Computed properties of LaRhAl5 (P4/mmm)

This crystal was derived from LaIrAl5 (P4/mmm) by replacing Ir by Rh.

Method
Structure relaxed by r2SCAN in our DFT code. Relaxed separately: PBEsol (our DFT code) and the machine-learned potential PET-OMAD-S.

Computing times, on virtual CPUs of a shared AMD EPYC server
Method | k-points | One run
r2SCAN (our DFT code) | 9×9×5 | 38 s on 1 CPU
PBEsol (our DFT code) | 9×9×5 | 12 s on 1 CPU
SCAN+rVV10 (VASP) | 9×9×5 | not given
r2SCAN+SOC (our DFT code) | 9×9×5 | 52 s on 1 CPU
HSE06 (our DFT code) | 7×7×4 | 41 s on 2 CPUs
N12-SX (VASP) | 8×8×4 | not given
PET-OMAD-S | n/a | under 1 s on 1 CPU
One run is the wall time to compute the 7-atom cell from scratch, at fixed geometry with those k-points, plus any analysis of its bands, orbitals and charges, which differs between methods. N12-SX (VASP) takes its exact exchange from every second k-point along each axis.

The resistivity is only the part that phonons cause in a perfect, ordered crystal, by the Boltzmann equation with harmonic phonons and no thermal expansion. In tests, half of 74 compounds measured 1.1 to 2 times r2SCAN's value, or 1.2 to 2.1 times PBEsol's, in part from their defects. A quarter measured more, carbides often several times as much, and a few about a third less than was computed. The mean over directions is the inverse of the mean conductivity, and is near a polycrystal's value. The density of states is a broadened average over interpolated bands, and can be 20% or more from the value at the Fermi level itself.

Structure
The crystal is tetragonal (P4/mmm). Its primitive cell in fractional coordinates:
a, b, c = 4.361, 4.361, 7.108 Å; α, β, γ = 90°, 90°, 90°
Al 0.5 0.5 0
Al 0 0.5 0.3127
Al 0 0.5 0.6873
Al 0.5 0 0.3127
Al 0.5 0 0.6873
La 0 0 0
Rh 0 0 0.5

Properties
Property | r2SCAN | PBEsol | PET-OMAD-S
Formation energy (eV/atom) | −0.590 | −0.559 | −0.532
Volume per atom (Å³) | 19.31 | 18.98 | 18.82
Resistivity from phonons at 300 K (mean over directions), in μΩ cm | 12.8 | 11.9 | n/a
Bulk modulus (GPa) | n/a | 93 | 89
Density of states at E_F (states/eV per atom) | 0.24 | 0.26 | n/a
Shear modulus (GPa) | n/a | 64 | 58

It has no band gap in r2SCAN, and the states at the Fermi level are mainly Al p and La d. It has none in HSE06 or N12-SX either.

Stability
At 0 K, r2SCAN finds no imaginary vibration in a supercell of 126 atoms.